Computed properties of Bi7As3 (Cm)

The starting structure is that of Bi (R-3m), with 3/10 of the Bi replaced by As in one ordered arrangement.

Method
We optimised the atoms and lattice with plane-wave PBE in Quantum ESPRESSO, keeping the symmetry.

Computing times, on virtual CPUs of a shared server
Method | k-points | One run
PBE (Quantum ESPRESSO) | 9×9×2 | 11 min on 16 CPUs
r2SCAN (VASP) | 9×9×2 | not given
One run is the wall time to compute the 10-atom cell from scratch, at fixed geometry with those k-points, plus any analysis of its bands, orbitals and charges, which differs between methods.

The density of states is a broadened average over interpolated bands, and can be 20% or more from the value at the Fermi level itself. The orbitals' densities at the program's own Fermi level add up to more than the PBE density of states. Two such values in three are over 10% too low, and some by half.

Structure
The crystal is monoclinic (Cm). Its primitive cell in extended XYZ format, in Å:
10
Lattice="-0.3939 4.1886 -2.1668 -0.3939 4.1886 2.1668 17.9387 -0.0129 0" pbc="T T T"
As 16.177 5.649 0
As 14.483 7.492 0
As 13.61 2.445 0
Bi 11.715 4.531 0
Bi 9.56 7.405 0
Bi 8.086 1.131 0
Bi 5.973 3.958 0
Bi 3.695 6.062 0
Bi 2.369 0.529 0
Bi 0.086 2.62 0

Properties
Formation energy (eV/atom): PBE gives 0.044
Volume per atom (Å³): PBE gives 32.56
Density of states at E_F (states/eV per atom): PBE gives 0.14

It has no band gap in PBE, and the states at the Fermi level are mainly Bi p and As p. Local-orbital LDA in the program CP2K disagrees on the volume per atom, giving 29.84 Å³. The machine-learned potential MACE-MPA-0 has no result, as it relaxes the parent to another structure.

Stability
At 0 K, local-orbital LDA in the program CP2K finds no imaginary vibration at the zone centre. In PBE it is unstable against its elements.